Relaxed structures: AgNCO

In AgNCO, one Ag atom in 8 was replaced by Mg or Cd. All runs used one cell of 32 atoms, in which the atoms and the lattice relaxed.

AgNCO (P21/m), relaxed in r2SCAN+D3(BJ):
{"group": "P2_1/m", "cell": {"a": 3.693, "b": 5.825, "c": 5.767, "beta": 108.67}, "sites": [["Ag", "2a", 0, 0, 0], ["C", "2e", 0.1449, 0.25, 0.2899], ["N", "2e", 0.2525, 0.25, 0.5051], ["O", "2e", 0.3651, 0.25, 0.7302]]}

AgNCO (started in P21/m), relaxed in rVV10 (doubtful: it relaxed to a cell whose proportions differ from the given one's by over 8%):
{"group": "Cmcm", "cell": {"a": 3.726, "b": 11.043, "c": 5.952}, "sites": [["Ag", "4a", 0, 0, 0], ["C", "4c", 0, 0.143, 0.75], ["N", "4c", 0, 0.2504, 0.75], ["O", "4c", 0, 0.3633, 0.75]]}

Mg substituting for Ag in AgNCO (P21/m), 1 in 8, relaxed in r2SCAN+D3(BJ):
32
Lattice="5.1422 -5.1596 -0.4163 1.8127 5.7186 6.3823 -1.9946 -5.0225 5.813" pbc="T T T"
Mg 0 0 0
N 1.477 -2.408 1.061
O 1.43 -1.163 1.143
C 5.022 -3.716 1.243
Ag 1.574 -5.091 2.698
Ag 4.758 -5.226 2.818
Ag 3.477 0.28 2.983
O 3.128 -3.463 4.228
C 1.622 -6.597 4.329
O 1.644 1.93 4.3
N 3.166 -2.249 4.411
N 1.787 3.125 4.516
C 3.203 -1.085 4.58
O -0.525 -3.836 4.821
C -0.273 -1.428 4.912
N -0.392 -2.599 4.976
Ag 1.749 -5.018 5.793
Ag 3.211 0.555 5.986
Ag -0.091 0.348 6.098
N 5.352 -1.865 6.803
C 5.233 -3.036 6.867
O 5.485 -0.628 6.958
C 1.758 -3.379 7.199
N 3.174 -7.588 7.263
N 1.794 -2.214 7.368
C 3.338 2.133 7.45
O 3.316 -6.394 7.479
O 1.833 -1.001 7.551
Ag 0.202 0.763 8.961
C -0.062 -0.747 10.536
O 3.53 -3.301 10.636
N 3.483 -2.056 10.718

Mg substituting for Ag in AgNCO (P21/m), 1 in 8, relaxed in rVV10 (doubtful: it relaxed to a cell whose proportions differ from the given one's by over 8%):
32
Lattice="5.1595 -5.2086 -0.4332 1.7997 5.7593 6.5759 -2.001 -5.0662 6.0023" pbc="T T T"
Mg 0 0 0
N 1.481 -2.476 1.071
O 1.448 -1.213 1.134
C 5.05 -3.801 1.274
Ag 1.579 -5.137 2.785
Ag 4.8 -5.301 2.872
Ag 3.48 0.275 3.071
O 3.143 -3.488 4.361
O 1.615 1.983 4.431
C 1.641 -6.611 4.462
N 3.167 -2.257 4.533
C 3.185 -1.079 4.688
N 1.759 3.192 4.653
O -0.502 -3.852 5.03
C -0.267 -1.417 5.021
N -0.382 -2.596 5.139
Ag 1.794 -5.059 5.997
Ag 3.164 0.543 6.148
Ag -0.101 0.347 6.289
N 5.341 -1.92 7.006
C 5.225 -3.098 7.124
O 5.46 -0.663 7.115
N 3.199 -7.707 7.492
C 1.773 -3.437 7.457
N 1.791 -2.259 7.612
O 3.343 -6.499 7.714
C 3.317 2.095 7.683
O 1.815 -1.028 7.784
Ag 0.158 0.785 9.273
C -0.092 -0.715 10.871
O 3.511 -3.303 11.011
N 3.477 -2.04 11.074

Cd substituting for Ag in AgNCO (P21/m), 1 in 8, relaxed in r2SCAN+D3(BJ):
32
Lattice="4.9993 -5.4284 -0.0856 1.6999 5.5615 6.355 -1.7104 -5.3874 6.1924" pbc="T T T"
Cd 0 0 0
N 1.6 -2.726 1.488
O 1.575 -1.493 1.453
C 5.067 -4.042 1.656
Ag 1.644 -5.408 3.053
Ag 3.35 0.067 3.135
Ag 0.17 0 3.37
C 1.663 -6.912 4.58
O 3.302 -3.722 4.614
O -0.213 -3.923 4.709
N 3.306 -2.499 4.702
O 1.804 1.776 4.722
N 1.715 2.994 4.667
N -0.1 -2.697 4.798
C 3.306 -1.32 4.774
C 0.008 -1.527 4.863
Ag 1.746 -5.398 6.112
Ag -0.005 0.087 6.274
Ag 3.242 0.144 6.349
C 4.98 -3.727 7.599
O 3.184 -7.031 7.74
C 1.682 -3.934 7.688
N 5.089 -2.557 7.664
N 3.274 -8.248 7.794
N 1.683 -2.755 7.759
O 1.687 -1.532 7.847
O 5.202 -1.331 7.753
C 3.326 1.658 7.882
Ag 4.818 -5.254 9.092
C -0.078 -1.212 10.806
O 3.414 -3.762 11.008
N 3.389 -2.528 10.974

Cd substituting for Ag in AgNCO (P21/m), 1 in 8, relaxed in rVV10 (doubtful: it relaxed to a cell whose proportions differ from the given one's by over 8%):
32
Lattice="5.0561 -5.4709 -0.06 1.7398 5.592 6.4765 -1.7387 -5.4695 6.3536" pbc="T T T"
Cd 0 0 0
N 1.616 -2.787 1.545
O 1.589 -1.538 1.505
C 5.109 -4.084 1.733
Ag 1.659 -5.47 3.147
Ag 3.398 0.061 3.208
Ag 0.126 -0.003 3.434
C 1.67 -6.965 4.71
O -0.211 -3.959 4.838
O 3.315 -3.763 4.766
N 3.346 -2.523 4.821
O 1.814 1.779 4.841
N 1.747 3.012 4.754
N -0.099 -2.716 4.905
C 3.372 -1.332 4.863
C 0.01 -1.534 4.951
Ag 1.725 -5.471 6.294
Ag 0.001 0.061 6.415
Ag 3.332 0.123 6.476
C 5.048 -3.814 7.82
O 3.243 -7.127 7.929
C 1.685 -4.017 7.907
N 1.711 -2.826 7.949
N 5.156 -2.633 7.865
O 5.268 -1.389 7.932
N 3.31 -8.361 8.016
O 1.742 -1.585 8.004
C 3.387 1.617 8.06
Ag 4.932 -5.346 9.336
C -0.051 -1.264 11.037
N 3.441 -2.562 11.225
O 3.468 -3.81 11.265
